Relaxed structures: SnGe3O8

A uniaxial stress strained SnGe3O8 along [100]. Positive strain is tensile. Indices refer to the conventional cell of the ordered crystal (C2/m). On the tetragonal axes of the simpler crystal in which Ge and Sn aren't told apart, [100] is of the type <100>. The atoms and the rest of the lattice relaxed, so that the only stress is the imposed one.

SnGe3O8 (C2/m), -2% uniaxial strain along [100], relaxed in r2SCAN (VASP):
{"group": "C2/m", "cell": {"a": 8.777, "b": 5.956, "c": 4.561, "beta": 90.79}, "sites": [["Ge", "2d", 0, 0.5, 0.5], ["Ge", "4e", 0.25, 0.25, 0], ["O", "4i", 0.1493, 0, 0.1613], ["O", "4i", 0.154, 0.5, 0.1996], ["O", "8j", 0.1037, 0.267, 0.6944], ["Sn", "2c", 0, 0, 0.5]]}

SnGe3O8 (C2/m), -2% uniaxial strain along [100], relaxed in PBEsol (VASP):
{"group": "C2/m", "cell": {"a": 8.795, "b": 5.974, "c": 4.573, "beta": 90.78}, "sites": [["Ge", "2d", 0, 0.5, 0.5], ["Ge", "4e", 0.25, 0.25, 0], ["O", "4i", 0.1488, 0, 0.1599], ["O", "4i", 0.1541, 0.5, 0.1988], ["O", "8j", 0.1039, 0.267, 0.6933], ["Sn", "2c", 0, 0, 0.5]]}

SnGe3O8 (C2/m), -1% uniaxial strain along [100], relaxed in r2SCAN (VASP):
{"group": "C2/m", "cell": {"a": 8.867, "b": 5.949, "c": 4.537, "beta": 90.8}, "sites": [["Ge", "2d", 0, 0.5, 0.5], ["Ge", "4e", 0.25, 0.25, 0], ["O", "4i", 0.1509, 0, 0.1641], ["O", "4i", 0.1554, 0.5, 0.202], ["O", "8j", 0.1023, 0.2669, 0.697], ["Sn", "2c", 0, 0, 0.5]]}

SnGe3O8 (C2/m), -1% uniaxial strain along [100], relaxed in PBEsol (VASP):
{"group": "C2/m", "cell": {"a": 8.885, "b": 5.967, "c": 4.551, "beta": 90.79}, "sites": [["Ge", "2d", 0, 0.5, 0.5], ["Ge", "4e", 0.25, 0.25, 0], ["O", "4i", 0.1504, 0, 0.1625], ["O", "4i", 0.1555, 0.5, 0.2011], ["O", "8j", 0.1025, 0.267, 0.6958], ["Sn", "2c", 0, 0, 0.5]]}

SnGe3O8 (C2/m), +1% uniaxial strain along [100], relaxed in r2SCAN (VASP):
{"group": "C2/m", "cell": {"a": 9.046, "b": 5.931, "c": 4.492, "beta": 90.82}, "sites": [["Ge", "2d", 0, 0.5, 0.5], ["Ge", "4e", 0.25, 0.25, 0], ["O", "4i", 0.1541, 0, 0.17], ["O", "4i", 0.1582, 0.5, 0.2067], ["O", "8j", 0.0994, 0.2668, 0.7021], ["Sn", "2c", 0, 0, 0.5]]}

SnGe3O8 (C2/m), +1% uniaxial strain along [100], relaxed in PBEsol (VASP):
{"group": "C2/m", "cell": {"a": 9.064, "b": 5.948, "c": 4.505, "beta": 90.81}, "sites": [["Ge", "2d", 0, 0.5, 0.5], ["Ge", "4e", 0.25, 0.25, 0], ["O", "4i", 0.1539, 0, 0.1691], ["O", "4i", 0.1587, 0.5, 0.2066], ["O", "8j", 0.0992, 0.2669, 0.7017], ["Sn", "2c", 0, 0, 0.5]]}

SnGe3O8 (C2/m), +2% uniaxial strain along [100], relaxed in r2SCAN (VASP):
{"group": "C2/m", "cell": {"a": 9.135, "b": 5.921, "c": 4.471, "beta": 90.83}, "sites": [["Ge", "2d", 0, 0.5, 0.5], ["Ge", "4e", 0.25, 0.25, 0], ["O", "4i", 0.1557, 0, 0.1729], ["O", "4i", 0.1595, 0.5, 0.2088], ["O", "8j", 0.0981, 0.2668, 0.7046], ["Sn", "2c", 0, 0, 0.5]]}

SnGe3O8 (C2/m), +2% uniaxial strain along [100], relaxed in PBEsol (VASP):
{"group": "C2/m", "cell": {"a": 9.154, "b": 5.938, "c": 4.483, "beta": 90.82}, "sites": [["Ge", "2d", 0, 0.5, 0.5], ["Ge", "4e", 0.25, 0.25, 0], ["O", "4i", 0.1555, 0, 0.1723], ["O", "4i", 0.1602, 0.5, 0.209], ["O", "8j", 0.0977, 0.2669, 0.7044], ["Sn", "2c", 0, 0, 0.5]]}

SnGe3O8 (C2/m), +2% uniaxial strain along [100], other dimensions held, relaxed in r2SCAN (VASP):
{"group": "C2/m", "cell": {"a": 9.135, "b": 5.94, "c": 4.515, "beta": 90.83}, "sites": [["Ge", "2d", 0, 0.5, 0.5], ["Ge", "4e", 0.25, 0.25, 0], ["O", "4i", 0.1549, 0, 0.1709], ["O", "4i", 0.1588, 0.5, 0.2062], ["O", "8j", 0.0988, 0.2668, 0.7022], ["Sn", "2c", 0, 0, 0.5]]}

SnGe3O8 (C2/m), +2% uniaxial strain along [100], other dimensions held, relaxed in PBEsol (VASP):
{"group": "C2/m", "cell": {"a": 9.154, "b": 5.958, "c": 4.527, "beta": 90.82}, "sites": [["Ge", "2d", 0, 0.5, 0.5], ["Ge", "4e", 0.25, 0.25, 0], ["O", "4i", 0.1547, 0, 0.1701], ["O", "4i", 0.1594, 0.5, 0.2061], ["O", "8j", 0.0985, 0.2669, 0.7018], ["Sn", "2c", 0, 0, 0.5]]}
